Relaxed structures: KNa2YCl6

In KNa2YCl6, a fraction x of the Cl atoms was replaced by Br. Every composition used one cell of 10 atoms with 6 of these sites, and the atoms and the lattice relaxed.

KNa2YBrCl5 (P1), relaxed in PBEsol (GPAW):
10
Lattice="-3.5029 -2.099 -6.3839 0.1236 4.0573 -6.4071 3.688 -2.063 -6.4973" pbc="T T T"
Na 0.221 -0.049 -15.389
Br 2.469 0.026 -10.764
Cl -0.885 -2.052 -10.684
Cl -1.094 1.876 -10.635
Y 0.096 -0.04 -9.31
Cl 1.351 1.572 -7.652
Cl 0.908 -1.899 -7.622
Cl -1.885 0.193 -7.613
K -3.467 -2.061 -6.439
Na 0.148 -0.128 -5.566

KNa2YBrCl5 (P1), relaxed in r2SCAN (VASP):
10
Lattice="-3.5129 -2.1105 -6.4469 0.1146 4.066 -6.4608 3.6895 -2.0802 -6.5546" pbc="T T T"
Na 0.217 -0.059 -15.557
Cl -0.923 -2.075 -10.774
Br 2.487 -0.014 -10.841
Cl -1.093 1.894 -10.73
Y 0.087 -0.051 -9.388
Cl 0.875 -1.937 -7.681
Cl -1.909 0.217 -7.678
Cl 1.373 1.564 -7.717
K -3.482 -2.075 -6.501
Na 0.143 -0.125 -5.639

KNa2YBr3Cl3 (P1), relaxed in PBEsol (GPAW):
10
Lattice="-3.6062 -2.1402 -6.562 0.0441 4.1697 -6.5514 3.6595 -2.1199 -6.5981" pbc="T T T"
Na 0.063 0.04 -15.747
Br -0.991 -2.074 -11.012
Br 2.446 0.023 -10.909
Cl -1.188 1.877 -10.871
Y 0.058 0.026 -9.498
Cl 1.288 1.632 -7.853
Cl 0.84 -1.872 -7.831
Br -2.073 0.243 -7.707
K 0.022 4.053 -6.606
Na 0.01 -0.179 -5.677

KNa2YBr3Cl3 (P1), relaxed in r2SCAN (VASP):
10
Lattice="-3.6256 -2.1362 -6.6331 0.0285 4.1754 -6.6179 3.6698 -2.1289 -6.6602" pbc="T T T"
Na 0.049 0.032 -15.926
Br -1.045 -2.089 -11.101
Br 2.457 -0.009 -11.005
Cl -1.193 1.908 -10.984
Y 0.043 0.028 -9.592
Cl 0.819 -1.895 -7.907
Cl 1.302 1.638 -7.931
Br -2.099 0.274 -7.783
K 0 4.062 -6.66
Na 0.016 -0.171 -5.773

KNa2YBr5Cl (P1), relaxed in PBEsol (GPAW):
10
Lattice="-3.7224 -2.1166 -6.7008 -0.0518 4.323 -6.7007 3.6291 -2.1225 -6.6474" pbc="T T T"
Na -0.203 0.079 -16.033
Br -1.138 -2.037 -11.134
Br 2.29 0.159 -11.111
Br -1.324 2.072 -11.115
Y -0.073 0.071 -9.652
Cl 1.152 1.682 -7.981
Br 0.784 -1.926 -7.893
Br -2.207 0.331 -7.883
K 0.026 4.213 -6.744
Na 0 0.05 -5.808

KNa2YBr5Cl (P1), relaxed in r2SCAN (VASP):
10
Lattice="-3.7256 -2.1222 -6.7702 -0.0546 4.3411 -6.7708 3.6362 -2.1335 -6.7168" pbc="T T T"
Na -0.201 0.088 -16.205
K -3.701 2.104 -13.561
Br -1.171 -2.05 -11.244
Br 2.32 0.131 -11.212
Br -1.309 2.11 -11.223
Y -0.073 0.07 -9.755
Cl 1.17 1.691 -8.066
Br 0.78 -1.947 -7.975
Br -2.228 0.343 -7.975
Na -0.005 0.055 -5.9

KNa2YBr6 (R3), relaxed in PBEsol (GPAW):
{"group": "R3", "cell": {"a": 7.459, "c": 20.224}, "sites": [["Br", "9b", 0.0089, 0.3578, 0.2216], ["Br", "9b", 0.0262, 0.6255, 0.0614], ["K", "3a", 0, 0, 0.9994], ["Na", "3a", 0, 0, 0.2885], ["Na", "3a", 0, 0, 0.8025], ["Y", "3a", 0, 0, 0.4823]]}

KNa2YBr6 (R3), relaxed in r2SCAN (VASP):
{"group": "R3", "cell": {"a": 7.483, "c": 20.434}, "sites": [["Br", "9b", 0.0081, 0.3531, 0.2212], ["Br", "9b", 0.0242, 0.6253, 0.0618], ["K", "3a", 0, 0, 0.998], ["Na", "3a", 0, 0, 0.2897], ["Na", "3a", 0, 0, 0.8025], ["Y", "3a", 0, 0, 0.4824]]}
